SnSiGeC3 (Cm)

This crystal was derived from SnSi2C3 (P3m1; itself made from SiC by substitution) by replacing 50% of the Si by Ge in an ordered pattern.

Method
PBEsol: plane-wave DFT (GPAW), gave the structure
r2SCAN0: hybrid DFT (VASP), at the PBEsol geometry
SevenNet-0: machine-learned potential, relaxed for itself

Computing times, on virtual CPUs of a shared server
Method | k-points | One run
PBEsol (GPAW) | 5×5×3 | 5 min on 2 CPUs
TPSS (VASP) | 5×5×3 | not given
r2SCAN0 (VASP) | 3×3×2 | not given
SevenNet-0 | n/a | under 1 s on 1 CPU
One run is the wall time to compute the 18-atom cell from scratch, at fixed geometry with those k-points, plus any analysis of its bands, orbitals and charges, which differs between methods.

The r2SCAN0 k-mesh misses a band edge, which was reached by a step of 0.53 eV along the PBEsol bands. The formation energy's elemental references include diamond-cubic C.

Structure
data_SnSiGeC3
_symmetry_space_group_name_H-M 'Cm'
_symmetry_Int_Tables_number 8
_cell_length_a 5.708
_cell_length_b 9.886
_cell_length_c 8.104
_cell_angle_alpha 90
_cell_angle_beta 90.01
_cell_angle_gamma 90
loop_
_atom_site_label
_atom_site_fract_x
_atom_site_fract_y
_atom_site_fract_z
C1 0.3273 0.3267 0.9793
C2 0.3462 0 0.9795
C3 0.6666 0 0.3609
C4 0.1664 0.1665 0.351
C5 0.0058 0.3392 0.6722
C6 0.9883 0 0.664
Si1 0.6661 0 0.5913
Ge1 0.1668 0.1669 0.5912
Si2 0.0011 0.3342 0.906
Ge2 0.9984 0 0.9063
Sn1 0.3316 0.3338 0.2495
Sn2 0.3362 0 0.2496

Properties
Property | Method and value
Band gap (eV) | PBEsol gives 0.91, r2SCAN0 gives 2.68
Formation energy (eV/atom) | PBEsol gives 0.393, SevenNet-0 gives 0.399
Volume per atom (Å³) | PBEsol gives 12.70, SevenNet-0 gives 13.07
Bulk modulus (GPa) | PBEsol gives 175, SevenNet-0 gives 170

In PBEsol the gap is indirect; the valence edge is mainly C p.

Stability
At 0 K, SevenNet-0 finds no imaginary vibration in a supercell of 72 atoms. In PBEsol it is unstable against its elements.